Relaxed structures: PbSe

Shear strain was applied to PbSe between [110] and [001]. The strain is the decrease of the right angle between them, in hundredths of a radian. Only the atoms relaxed in the strained cells.

PbSe (Fm-3m), +1.5% shear strain between [110] and [001], relaxed in HSE06 (our DFT code):
{"group": "C2/m", "cell": {"a": 7.505, "b": 4.364, "c": 4.364, "beta": 124.69}, "sites": [["Pb", "2a", 0, 0, 0], ["Se", "2d", 0, 0.5, 0.5]]}

PbSe (Fm-3m), +1.5% shear strain between [110] and [001], relaxed in PBEsol (VASP):
{"group": "C2/m", "cell": {"a": 7.422, "b": 4.315, "c": 4.316, "beta": 124.69}, "sites": [["Pb", "2a", 0, 0, 0], ["Se", "2d", 0, 0.5, 0.5]]}

PbSe (Fm-3m), +1.5% shear strain between [110] and [001], relaxed in r2SCAN (our DFT code):
{"group": "C2/m", "cell": {"a": 7.513, "b": 4.368, "c": 4.369, "beta": 124.69}, "sites": [["Pb", "2a", 0, 0, 0], ["Se", "2d", 0, 0.5, 0.5]]}

PbSe (Fm-3m), +1.5% shear strain between [110] and [001], relaxed in LDA (GPAW):
{"group": "C2/m", "cell": {"a": 7.331, "b": 4.263, "c": 4.263, "beta": 124.69}, "sites": [["Pb", "2a", 0, 0, 0], ["Se", "2d", 0, 0.5, 0.5]]}

PbSe (Fm-3m), +3% shear strain between [110] and [001], relaxed in HSE06 (our DFT code):
{"group": "C2/m", "cell": {"a": 7.452, "b": 4.364, "c": 4.364, "beta": 124.11}, "sites": [["Pb", "2a", 0, 0, 0], ["Se", "2d", 0, 0.5, 0.5]]}

PbSe (Fm-3m), +3% shear strain between [110] and [001], relaxed in PBEsol (VASP):
{"group": "C2/m", "cell": {"a": 7.369, "b": 4.315, "c": 4.316, "beta": 124.11}, "sites": [["Pb", "2a", 0, 0, 0], ["Se", "2d", 0, 0.5, 0.5]]}

PbSe (Fm-3m), +3% shear strain between [110] and [001], relaxed in r2SCAN (our DFT code):
{"group": "C2/m", "cell": {"a": 7.46, "b": 4.368, "c": 4.369, "beta": 124.11}, "sites": [["Pb", "2b", 0, 0.5, 0], ["Se", "2c", 0, 0, 0.5]]}

PbSe (Fm-3m), +3% shear strain between [110] and [001], relaxed in LDA (GPAW):
{"group": "C2/m", "cell": {"a": 7.279, "b": 4.263, "c": 4.263, "beta": 124.11}, "sites": [["Pb", "2a", 0, 0, 0], ["Se", "2d", 0, 0.5, 0.5]]}

PbSe (Fm-3m), +4.5% shear strain between [110] and [001], relaxed in HSE06 (our DFT code):
{"group": "C2/m", "cell": {"a": 7.398, "b": 4.364, "c": 4.365, "beta": 123.54}, "sites": [["Pb", "2a", 0, 0, 0], ["Se", "2d", 0, 0.5, 0.5]]}

PbSe (Fm-3m), +4.5% shear strain between [110] and [001], relaxed in PBEsol (VASP):
{"group": "C2/m", "cell": {"a": 7.316, "b": 4.315, "c": 4.317, "beta": 123.54}, "sites": [["Pb", "2a", 0, 0, 0], ["Se", "2d", 0, 0.5, 0.5]]}

PbSe (Fm-3m), +4.5% shear strain between [110] and [001], relaxed in r2SCAN (our DFT code):
{"group": "C2/m", "cell": {"a": 7.406, "b": 4.368, "c": 4.37, "beta": 123.54}, "sites": [["Pb", "2b", 0, 0.5, 0], ["Se", "2c", 0, 0, 0.5]]}

PbSe (Fm-3m), +4.5% shear strain between [110] and [001], relaxed in LDA (GPAW):
{"group": "C2/m", "cell": {"a": 7.227, "b": 4.263, "c": 4.264, "beta": 123.54}, "sites": [["Pb", "2a", 0, 0, 0], ["Se", "2d", 0, 0.5, 0.5]]}
